Computed properties of YInSnBr6 (P312)

The starting structure is a calculated one from the Alexandria database (agm005084224).

How was it computed?
Structure relaxed by PBEsol in our DFT code. Also run on that structure: the hybrid HSE06 (VASP). Relaxed separately: the machine-learned potential PET-OMAD-S and r2SCAN (our DFT code).

Computing times, on virtual CPUs of a shared AMD EPYC server
Method | k-points | One run
PBEsol (our DFT code) | 4×4×4 | 30 s on 1 CPU
r2SCAN (our DFT code) | 4×4×4 | 30 s on 1 CPU
HSE06 (VASP) | 2×2×2 | not given
PET-OMAD-S | n/a | under 1 s on 1 CPU
One run is the wall time to compute the 9-atom cell from scratch, at fixed geometry with those k-points, plus any analysis of its bands, orbitals and charges, which differs between methods.

The formation energy's elemental references include the Br2 molecule.

Where are the atoms?
data_YInSnBr6
_symmetry_space_group_name_H-M 'P312'
_symmetry_Int_Tables_number 149
_cell_length_a 7.407
_cell_length_b 7.407
_cell_length_c 6.827
_cell_angle_alpha 90
_cell_angle_beta 90
_cell_angle_gamma 120
loop_
_atom_site_label
_atom_site_fract_x
_atom_site_fract_y
_atom_site_fract_z
Br1 0.3161 0.0212 0.2365
Y1 0 0 0
In1 0.3333 0.6667 0.5
Sn1 0.6667 0.3333 0

Y has 6 Br at 2.78 Å; In has 6 Br at 3.24 Å; Sn has 6 Br at 2.95 Å.

What does the calculation predict?
Property | PBEsol | HSE06 | PET-OMAD-S | r2SCAN
Band gap (eV) | 2.66 | 3.44 | n/a | 3.16
Formation energy (eV/atom) | −1.374 | n/a | −1.358 | −1.520
Volume per atom (Å³) | 36.03 | n/a | 36.08 | 37.67
Bulk modulus (GPa) | 15 | n/a | 15 | 15
Harmonic-mean electron mass (m_e) | 0.981 | n/a | n/a | 1.149
Harmonic-mean hole mass (m_e) | 1.32 | n/a | n/a | 1.31
Shear modulus (GPa) | 4 | n/a | 4 | 4
Debye temperature from elasticity (K) | 106 | n/a | 102 | 102

In PBEsol the gap is indirect; the valence edge is mainly Br p and In s; the conduction edge is mainly In p and Sn p.

What is known of its stability?
At 0 K, PBEsol finds no imaginary vibration at the zone centre, though r2SCAN finds a vibration that is very soft or unstable.